Relaxed structures: BiSbSe3

Films of BiSbSe3 with (100) faces were cut to different thicknesses. Each has the bulk's composition, and bare surfaces. Indices refer to the conventional cell of the ordered crystal (Pnma). The in-plane lattice was held at the bulk's, and all atoms relaxed.

BiSbSe3 (Pnma), relaxed in PBE (GPAW):
{"group": "Pnma", "cell": {"a": 12.635, "b": 4.096, "c": 11.605}, "sites": [["Bi", "4c", 0.0204, 0.25, 0.3336], ["Sb", "4c", 0.1408, 0.75, 0.043], ["Se", "4c", 0.0497, 0.25, 0.868], ["Se", "4c", 0.1276, 0.75, 0.4507], ["Se", "4c", 0.2054, 0.25, 0.191]]}

The (100) surface of BiSbSe3 (Pnma), 5.8 Å film, relaxed in PBE (GPAW):
10
Lattice="4.0959 0 0 0 11.6038 0 0 0 17.9787" pbc="T T F"
Se 1.024 3.632 6.274
Se 3.072 0.407 7.256
Sb 3.072 5.23 7.256
Se 1.024 7.431 8.37
Bi 1.024 1.814 8.541
Bi 3.072 9.79 9.437
Se 3.072 4.172 9.609
Sb 1.024 6.374 10.722
Se 1.024 11.197 10.723
Se 3.072 7.972 11.705

The (100) surface of BiSbSe3 (Pnma), 11.6 Å film, relaxed in PBE (GPAW):
20
Lattice="4.0959 0 0 0 11.6038 0 0 0 23.7669" pbc="T T F"
Se 1.024 3.652 6.002
Se 3.072 0.488 6.938
Sb 3.072 5.263 6.936
Se 1.024 7.403 8.078
Bi 1.024 1.823 8.269
Bi 3.072 9.675 9.013
Se 3.072 4.257 9.321
Se 1.024 11.109 10.311
Sb 1.024 6.317 10.455
Se 3.072 8.031 11.322
Se 1.024 2.229 12.445
Sb 3.072 0.515 13.312
Se 3.072 5.307 13.456
Se 1.024 10.059 14.446
Bi 1.024 3.873 14.754
Bi 3.072 7.625 15.498
Se 3.072 1.602 15.689
Se 1.024 6.29 16.829
Sb 1.024 11.065 16.831
Se 3.072 9.454 17.765
